Relaxed structures: ZrPd2Zn2

Films of ZrPd2Zn2 were cut with (100) or (101) faces. Each has the bulk's composition, and bare surfaces. Indices refer to the conventional cell of the ordered crystal (P4/mbm). The in-plane lattice was held at the bulk's, and all atoms relaxed.

ZrPd2Zn2 (P4/mbm), relaxed in PBEsol:
{"group": "P4/mbm", "cell": {"a": 7.356, "c": 2.84}, "sites": [["Pd", "4h", 0.1793, 0.6793, 0.5], ["Zn", "4g", 0.1185, 0.3815, 0], ["Zr", "2a", 0, 0, 0]]}

The (100) surface of ZrPd2Zn2 (P4/mbm), 11.0 Å film, relaxed in r2SCAN:
15
Lattice="7.4043 0 0 0 2.8623 0 0 0 22.9946" pbc="T T F"
Pd 5.138 1.431 6.684
Zn 2.863 0 6.804
Zr 7.341 0 7.836
Zn 4.54 0 8.732
Pd 2.328 1.431 9.016
Pd 6.087 1.431 10.203
Zn 0.891 0 10.603
Zr 3.702 0 11.497
Zn 6.514 0 12.391
Pd 1.318 1.431 12.792
Pd 5.077 1.431 13.978
Zn 2.865 0 14.263
Zr 0.063 0 15.159
Zn 4.541 0 16.191
Pd 2.267 1.431 16.31

The (100) surface of ZrPd2Zn2 (P4/mbm), 11.0 Å film, relaxed in PBEsol:
15
Lattice="7.3561 0 0 0 2.84 0 0 0 22.9946" pbc="T T F"
Pd 5.123 1.42 6.717
Zn 2.85 0 6.817
Zr 7.288 0 7.881
Zn 4.499 0 8.751
Pd 2.304 1.42 9.021
Pd 6.043 1.42 10.207
Zn 0.889 0 10.614
Zr 3.678 0 11.497
Zn 6.467 0 12.38
Pd 1.314 1.42 12.788
Pd 5.052 1.42 13.973
Zn 2.857 0 14.243
Zr 0.068 0 15.114
Zn 4.506 0 16.177
Pd 2.234 1.42 16.278

The (101) surface of ZrPd2Zn2 (P4/mbm), 10.6 Å film, relaxed in r2SCAN:
40
Lattice="7.4043 0 0 0 7.9383 0 0 0 23.2233" pbc="T T F"
Pd 6.22 1.698 6.597
Zn 3.064 5.912 6.888
Zr 7.228 7.17 6.889
Zr 3.864 3.117 7.32
Zn 4.334 0.185 7.46
Pd 0.986 4.603 7.652
Zn 1.219 1.882 7.877
Pd 5.421 5.471 7.924
Zn 6.424 3.136 8.637
Pd 1.939 7.433 8.609
Pd 6.396 0.388 9.116
Zn 2.889 4.884 9.369
Zn 4.445 6.877 9.931
Zr 7.391 5.809 9.965
Zr 3.647 1.799 10.077
Pd 1.092 3.245 10.237
Pd 5.105 4.235 10.511
Zn 0.994 0.614 10.689
Zn 6.41 2.14 11.221
Pd 2.379 6.575 11.38
Pd 6.081 7.607 11.843
Zn 2.708 4.104 12.002
Zn 4.696 5.63 12.534
Pd 1.403 2.009 12.712
Pd 4.795 2.999 12.986
Zr 7.349 4.445 13.146
Zr 3.689 0.435 13.258
Zn 0.743 7.305 13.293
Zn 6.591 1.36 13.855
Pd 2.694 5.856 14.107
Zn 2.722 3.108 14.586
Pd 5.641 6.749 14.615
Pd 1.719 0.773 15.3
Zn 4.921 4.362 15.346
Pd 4.688 1.641 15.572
Zn 0.632 6.059 15.763
Zr 0.162 3.127 15.904
Zn 6.766 0.332 16.335
Zr 3.526 7.012 16.335
Pd 2.518 4.546 16.626

The (101) surface of ZrPd2Zn2 (P4/mbm), 10.6 Å film, relaxed in PBEsol:
40
Lattice="7.3561 0 0 0 7.8853 0 0 0 23.2233" pbc="T T F"
Pd 6.167 1.671 6.646
Zn 3.046 5.848 6.904
Zr 7.19 7.105 6.924
Zr 3.844 3.087 7.404
Zn 4.288 0.17 7.506
Pd 0.97 4.563 7.682
Zn 1.217 1.847 7.913
Pd 5.393 5.418 7.952
Pd 1.923 7.353 8.641
Zn 6.394 3.1 8.669
Pd 6.356 0.383 9.128
Zn 2.861 4.863 9.387
Zn 4.415 6.818 9.943
Zr 7.333 5.763 9.99
Zr 3.63 1.755 10.131
Pd 1.105 3.216 10.244
Pd 5.056 4.193 10.51
Zn 0.99 0.607 10.698
Zn 6.381 2.134 11.221
Pd 2.359 6.522 11.397
Pd 6.037 7.565 11.826
Zn 2.703 4.068 12.002
Zn 4.668 5.595 12.525
Pd 1.378 2.009 12.714
Pd 4.783 2.986 12.979
Zr 7.308 4.447 13.092
Zr 3.655 0.439 13.234
Zn 0.737 7.27 13.281
Zn 6.539 1.339 13.836
Pd 2.678 5.819 14.095
Zn 2.716 3.102 14.554
Pd 5.601 6.734 14.582
Pd 1.715 0.784 15.271
Zn 4.895 4.355 15.31
Pd 4.648 1.639 15.541
Zn 0.61 6.033 15.717
Zr 0.166 3.115 15.819
Zn 6.724 0.354 16.319
Zr 3.511 6.983 16.299
Pd 2.489 4.531 16.577
